Relaxed structures: CaWO4

A uniaxial stress strained CaWO4 along [001]. Positive strain is tensile. The atoms and the rest of the lattice relaxed, so that the only stress is the imposed one.

CaWO4 (I41/a), relaxed in OFR2 (VASP):
{"group": "I4_1/a", "origin": 2, "cell": {"a": 5.227, "c": 11.261}, "sites": [["Ca", "4a", 0, 0.25, 0.125], ["O", "16f", 0.1577, 0.4924, 0.7124], ["W", "4b", 0, 0.25, 0.625]]}

CaWO4 (I41/a), -3% uniaxial strain along [001], relaxed in HSE06 (our DFT code):
{"group": "I4_1/a", "origin": 2, "cell": {"a": 5.302, "c": 11.06}, "sites": [["Ca", "4a", 0, 0.25, 0.125], ["O", "16f", 0.1505, 0.4882, 0.7126], ["W", "4b", 0, 0.25, 0.625]]}

CaWO4 (I41/a), -3% uniaxial strain along [001], relaxed in r2SCAN (our DFT code):
{"group": "I4_1/a", "origin": 2, "cell": {"a": 5.28, "c": 11.001}, "sites": [["Ca", "4a", 0, 0.25, 0.125], ["O", "16f", 0.1548, 0.4887, 0.7133], ["W", "4b", 0, 0.25, 0.625]]}

CaWO4 (I41/a), -3% uniaxial strain along [001], relaxed in OFR2 (VASP):
{"group": "I4_1/a", "origin": 2, "cell": {"a": 5.263, "c": 10.923}, "sites": [["Ca", "4a", 0, 0.25, 0.125], ["O", "16f", 0.1597, 0.4896, 0.7147], ["W", "4b", 0, 0.25, 0.625]]}

CaWO4 (I41/a), -1.5% uniaxial strain along [001], relaxed in HSE06 (our DFT code):
{"group": "I4_1/a", "origin": 2, "cell": {"a": 5.282, "c": 11.231}, "sites": [["Ca", "4a", 0, 0.25, 0.125], ["O", "16f", 0.1502, 0.4895, 0.7114], ["W", "4b", 0, 0.25, 0.625]]}

CaWO4 (I41/a), -1.5% uniaxial strain along [001], relaxed in r2SCAN (our DFT code):
{"group": "I4_1/a", "origin": 2, "cell": {"a": 5.261, "c": 11.171}, "sites": [["Ca", "4a", 0, 0.25, 0.125], ["O", "16f", 0.1541, 0.4901, 0.7121], ["W", "4b", 0, 0.25, 0.625]]}

CaWO4 (I41/a), -1.5% uniaxial strain along [001], relaxed in OFR2 (VASP):
{"group": "I4_1/a", "origin": 2, "cell": {"a": 5.245, "c": 11.092}, "sites": [["Ca", "4a", 0, 0.25, 0.125], ["O", "16f", 0.1587, 0.491, 0.7136], ["W", "4b", 0, 0.25, 0.625]]}

CaWO4 (I41/a), +1.5% uniaxial strain along [001], relaxed in HSE06 (our DFT code):
{"group": "I4_1/a", "origin": 2, "cell": {"a": 5.246, "c": 11.573}, "sites": [["Ca", "4b", 0, 0.25, 0.625], ["O", "16f", 0.1499, 0.4917, 0.2089], ["W", "4a", 0, 0.25, 0.125]]}

CaWO4 (I41/a), +1.5% uniaxial strain along [001], relaxed in r2SCAN (our DFT code):
{"group": "I4_1/a", "origin": 2, "cell": {"a": 5.226, "c": 11.511}, "sites": [["Ca", "4a", 0, 0.25, 0.125], ["O", "16f", 0.153, 0.4925, 0.7099], ["W", "4b", 0, 0.25, 0.625]]}

CaWO4 (I41/a), +1.5% uniaxial strain along [001], relaxed in OFR2 (VASP):
{"group": "I4_1/a", "origin": 2, "cell": {"a": 5.21, "c": 11.43}, "sites": [["Ca", "4a", 0, 0.25, 0.125], ["O", "16f", 0.1568, 0.4938, 0.7113], ["W", "4b", 0, 0.25, 0.625]]}

CaWO4 (I41/a), +3% uniaxial strain along [001], relaxed in HSE06 (our DFT code):
{"group": "I4_1/a", "origin": 2, "cell": {"a": 5.229, "c": 11.744}, "sites": [["Ca", "4a", 0, 0.25, 0.125], ["O", "16f", 0.15, 0.4926, 0.7078], ["W", "4b", 0, 0.25, 0.625]]}

CaWO4 (I41/a), +3% uniaxial strain along [001], relaxed in r2SCAN (our DFT code):
{"group": "I4_1/a", "origin": 2, "cell": {"a": 5.21, "c": 11.681}, "sites": [["Ca", "4a", 0, 0.25, 0.125], ["O", "16f", 0.1526, 0.4935, 0.7087], ["W", "4b", 0, 0.25, 0.625]]}

CaWO4 (I41/a), +3% uniaxial strain along [001], relaxed in OFR2 (VASP):
{"group": "I4_1/a", "origin": 2, "cell": {"a": 5.194, "c": 11.599}, "sites": [["Ca", "4a", 0, 0.25, 0.125], ["O", "16f", 0.156, 0.495, 0.7102], ["W", "4b", 0, 0.25, 0.625]]}

CaWO4 (I41/a), +3% uniaxial strain along [001], other dimensions held, relaxed in HSE06 (our DFT code):
{"group": "I4_1/a", "origin": 2, "cell": {"a": 5.262, "c": 11.744}, "sites": [["Ca", "4a", 0, 0.25, 0.125], ["O", "16f", 0.1483, 0.4918, 0.7077], ["W", "4b", 0, 0.25, 0.625]]}

CaWO4 (I41/a), +3% uniaxial strain along [001], other dimensions held, relaxed in r2SCAN (our DFT code):
{"group": "I4_1/a", "origin": 2, "cell": {"a": 5.243, "c": 11.681}, "sites": [["Ca", "4a", 0, 0.25, 0.125], ["O", "16f", 0.151, 0.4928, 0.7087], ["W", "4b", 0, 0.25, 0.625]]}

CaWO4 (I41/a), +3% uniaxial strain along [001], other dimensions held, relaxed in OFR2 (VASP):
{"group": "I4_1/a", "origin": 2, "cell": {"a": 5.227, "c": 11.599}, "sites": [["Ca", "4b", 0, 0.25, 0.625], ["O", "16f", 0.1543, 0.4944, 0.2101], ["W", "4a", 0, 0.25, 0.125]]}
